Relaxed structures: La2Au4AgGa3

In La2Au4AgGa3, one Ga atom in 9 (4-fold site) was replaced by Si or Sn. All runs used one cell of 30 atoms, in which the atoms and the lattice relaxed.

La2Au4AgGa3 (C222), relaxed in r2SCAN:
{"group": "C222", "cell": {"a": 6.378, "b": 6.387, "c": 10.472}, "sites": [["Ag", "2a", 0, 0, 0], ["Au", "2c", 0, 0.5, 0.5], ["Au", "2d", 0, 0, 0.5], ["Au", "4k", 0.25, 0.25, 0.8622], ["Ga", "2b", 0, 0.5, 0], ["Ga", "4k", 0.25, 0.25, 0.6244], ["La", "4k", 0.25, 0.25, 0.2502]]}

La2Au4AgGa3 (C222), relaxed in PBEsol:
{"group": "C222", "cell": {"a": 6.304, "b": 6.307, "c": 10.446}, "sites": [["Ag", "2a", 0, 0, 0], ["Au", "2c", 0, 0.5, 0.5], ["Au", "2d", 0, 0, 0.5], ["Au", "4k", 0.25, 0.25, 0.8615], ["Ga", "2b", 0, 0.5, 0], ["Ga", "4k", 0.25, 0.25, 0.6249], ["La", "4k", 0.25, 0.25, 0.2489]]}

Si substituting for Ga (4-fold site) in La2Au4AgGa3 (C222), 1 in 9, relaxed in r2SCAN:
{"group": "C222", "cell": {"a": 6.379, "b": 19.21, "c": 10.377}, "sites": [["Ag", "2a", 0, 0, 0], ["Ag", "4g", 0, 0.3192, 0], ["Au", "2c", 0, 0.5, 0.5], ["Au", "2d", 0, 0, 0.5], ["Au", "4h", 0, 0.1581, 0.5], ["Au", "4h", 0, 0.3421, 0.5], ["Au", "4k", 0.25, 0.25, 0.1601], ["Au", "8l", 0.2334, 0.4153, 0.8775], ["Ga", "4g", 0, 0.1706, 0], ["Ga", "4k", 0.25, 0.25, 0.3971], ["Ga", "8l", 0.2498, 0.4208, 0.6357], ["La", "4k", 0.25, 0.25, 0.7387], ["La", "8l", 0.2488, 0.0839, 0.2425], ["Si", "2b", 0, 0.5, 0]]}

Si substituting for Ga (4-fold site) in La2Au4AgGa3 (C222), 1 in 9, relaxed in PBEsol:
{"group": "C222", "cell": {"a": 6.281, "b": 19.062, "c": 10.325}, "sites": [["Ag", "2a", 0, 0, 0], ["Ag", "4g", 0, 0.3155, 0], ["Au", "2c", 0, 0.5, 0.5], ["Au", "2d", 0, 0, 0.5], ["Au", "4h", 0, 0.1553, 0.5], ["Au", "4h", 0, 0.3449, 0.5], ["Au", "4k", 0.25, 0.25, 0.1675], ["Au", "8l", 0.2319, 0.4138, 0.8804], ["Ga", "4g", 0, 0.1723, 0], ["Ga", "4k", 0.25, 0.25, 0.404], ["Ga", "8l", 0.2499, 0.0776, 0.6398], ["La", "4k", 0.25, 0.25, 0.7367], ["La", "8l", 0.2483, 0.0844, 0.2382], ["Si", "2b", 0, 0.5, 0]]}

Sn substituting for Ga (4-fold site) in La2Au4AgGa3 (C222), 1 in 9, relaxed in r2SCAN:
{"group": "C222", "cell": {"a": 6.385, "b": 19.259, "c": 10.525}, "sites": [["Ag", "2a", 0, 0, 0], ["Ag", "4g", 0, 0.3378, 0], ["Au", "2c", 0, 0.5, 0.5], ["Au", "2d", 0, 0, 0.5], ["Au", "4h", 0, 0.1697, 0.5], ["Au", "4h", 0, 0.3298, 0.5], ["Au", "4k", 0.25, 0.25, 0.1308], ["Au", "8l", 0.2326, 0.0867, 0.8545], ["Ga", "4g", 0, 0.1669, 0], ["Ga", "4k", 0.25, 0.25, 0.3686], ["Ga", "8l", 0.2486, 0.4152, 0.6189], ["La", "4k", 0.25, 0.25, 0.7523], ["La", "8l", 0.2482, 0.0843, 0.2579], ["Sn", "2b", 0, 0.5, 0]]}

Sn substituting for Ga (4-fold site) in La2Au4AgGa3 (C222), 1 in 9, relaxed in PBEsol:
{"group": "C222", "cell": {"a": 6.296, "b": 19.069, "c": 10.487}, "sites": [["Ag", "2a", 0, 0, 0], ["Ag", "4g", 0, 0.3404, 0], ["Au", "2c", 0, 0.5, 0.5], ["Au", "2d", 0, 0, 0.5], ["Au", "4h", 0, 0.1717, 0.5], ["Au", "4h", 0, 0.3278, 0.5], ["Au", "4k", 0.25, 0.25, 0.1262], ["Au", "8l", 0.2328, 0.0852, 0.8511], ["Ga", "4g", 0, 0.1642, 0], ["Ga", "4k", 0.25, 0.25, 0.3632], ["Ga", "8l", 0.2489, 0.4139, 0.6167], ["La", "4k", 0.25, 0.25, 0.7583], ["La", "8l", 0.2496, 0.0839, 0.258], ["Sn", "2b", 0, 0.5, 0]]}
